Relaxed structures: In3Ga4P7

Biaxial strain was applied to In3Ga4P7 in the (0001) plane. Positive strain is tensile. Indices refer to the conventional cell of the ordered crystal (R3m). On the cubic axes of the simpler crystal in which Ga and In aren't told apart, (0001) is of the type {111}. The atoms and the rest of the lattice relaxed, so that the only stress is the imposed one.

In3Ga4P7 (R3m), -1.5% biaxial strain in the (0001) plane, relaxed in PBEsol (VASP):
{"group": "R3m", "cell": {"a": 3.916, "c": 69.034}, "sites": [["Ga", "3a", 0, 0, 0.0014], ["Ga", "3a", 0, 0, 0.1426], ["Ga", "3a", 0, 0, 0.4308], ["Ga", "3a", 0, 0, 0.8543], ["In", "3a", 0, 0, 0.287], ["In", "3a", 0, 0, 0.5694], ["In", "3a", 0, 0, 0.7165], ["P", "3a", 0, 0, 0.0353], ["P", "3a", 0, 0, 0.1767], ["P", "3a", 0, 0, 0.3238], ["P", "3a", 0, 0, 0.465], ["P", "3a", 0, 0, 0.6058], ["P", "3a", 0, 0, 0.7532], ["P", "3a", 0, 0, 0.8882]]}

In3Ga4P7 (R3m), -3% biaxial strain in the (0001) plane, relaxed in PBEsol (VASP):
{"group": "R3m", "cell": {"a": 3.856, "c": 69.598}, "sites": [["Ga", "3a", 0, 0, 0.1456], ["Ga", "3a", 0, 0, 0.569], ["Ga", "3a", 0, 0, 0.8573], ["Ga", "3a", 0, 0, 0.9985], ["In", "3a", 0, 0, 0.2833], ["In", "3a", 0, 0, 0.4305], ["In", "3a", 0, 0, 0.7127], ["P", "3a", 0, 0, 0.1121], ["P", "3a", 0, 0, 0.2469], ["P", "3a", 0, 0, 0.3944], ["P", "3a", 0, 0, 0.5352], ["P", "3a", 0, 0, 0.6763], ["P", "3a", 0, 0, 0.8235], ["P", "3a", 0, 0, 0.9649]]}

In3Ga4P7 (R3m), -4.5% biaxial strain in the (0001) plane, relaxed in PBEsol (VASP):
{"group": "R3m", "cell": {"a": 3.796, "c": 70.182}, "sites": [["Ga", "3a", 0, 0, 0.0017], ["Ga", "3a", 0, 0, 0.1429], ["Ga", "3a", 0, 0, 0.4312], ["Ga", "3a", 0, 0, 0.8545], ["In", "3a", 0, 0, 0.2876], ["In", "3a", 0, 0, 0.5697], ["In", "3a", 0, 0, 0.717], ["P", "3a", 0, 0, 0.0349], ["P", "3a", 0, 0, 0.1763], ["P", "3a", 0, 0, 0.3235], ["P", "3a", 0, 0, 0.4647], ["P", "3a", 0, 0, 0.6054], ["P", "3a", 0, 0, 0.753], ["P", "3a", 0, 0, 0.8877]]}

In3Ga4P7 (R3m), -4.5% biaxial strain in the (0001) plane, other dimensions held, relaxed in PBEsol (VASP):
{"group": "R3m", "cell": {"a": 3.796, "c": 68.49}, "sites": [["Ga", "3a", 0, 0, 0.0016], ["Ga", "3a", 0, 0, 0.1427], ["Ga", "3a", 0, 0, 0.431], ["Ga", "3a", 0, 0, 0.8542], ["In", "3a", 0, 0, 0.2875], ["In", "3a", 0, 0, 0.5696], ["In", "3a", 0, 0, 0.7169], ["P", "3a", 0, 0, 0.0351], ["P", "3a", 0, 0, 0.1764], ["P", "3a", 0, 0, 0.3237], ["P", "3a", 0, 0, 0.4648], ["P", "3a", 0, 0, 0.6055], ["P", "3a", 0, 0, 0.7532], ["P", "3a", 0, 0, 0.8878]]}
